Relaxed structures: CdTe

In CdTe, a fraction x of the Te atoms was replaced by S. Every composition used one cell of 8 atoms with 4 of these sites, and the atoms and the lattice relaxed.

Cd4Te3S (P-43m), relaxed in PBEsol (VASP):
{"group": "P-43m", "cell": {"a": 6.327}, "sites": [["Cd", "4e", 0.235, 0.235, 0.765], ["S", "1a", 0, 0, 0], ["Te", "3c", 0, 0.5, 0.5]]}

Cd4Te3S (P-43m), relaxed in SCAN (VASP):
{"group": "P-43m", "cell": {"a": 6.368}, "sites": [["Cd", "4e", 0.2353, 0.2353, 0.7647], ["S", "1a", 0, 0, 0], ["Te", "3c", 0, 0.5, 0.5]]}

Cd4Te3S (P-43m), relaxed in PBE (SIESTA):
{"group": "P-43m", "cell": {"a": 6.477}, "sites": [["Cd", "4e", 0.2348, 0.2348, 0.7652], ["S", "1a", 0, 0, 0], ["Te", "3c", 0, 0.5, 0.5]]}

Cd2TeS (P-4m2), relaxed in SCAN (VASP):
{"group": "P-4m2", "cell": {"a": 4.397, "c": 6.165}, "sites": [["Cd", "2g", 0, 0.5, 0.279], ["S", "1c", 0.5, 0.5, 0.5], ["Te", "1a", 0, 0, 0]]}

Cd4TeS3 (P-43m), relaxed in PBEsol (VASP):
{"group": "P-43m", "cell": {"a": 5.998}, "sites": [["Cd", "4e", 0.2356, 0.2356, 0.2356], ["S", "3d", 0, 0, 0.5], ["Te", "1b", 0.5, 0.5, 0.5]]}

Cd4TeS3 (P-43m), relaxed in SCAN (VASP):
{"group": "P-43m", "cell": {"a": 6.038}, "sites": [["Cd", "4e", 0.2362, 0.2362, 0.2362], ["S", "3d", 0, 0, 0.5], ["Te", "1b", 0.5, 0.5, 0.5]]}

Cd4TeS3 (P-43m), relaxed in PBE (SIESTA):
{"group": "P-43m", "cell": {"a": 6.13}, "sites": [["Cd", "4e", 0.236, 0.236, 0.236], ["S", "3d", 0, 0, 0.5], ["Te", "1b", 0.5, 0.5, 0.5]]}
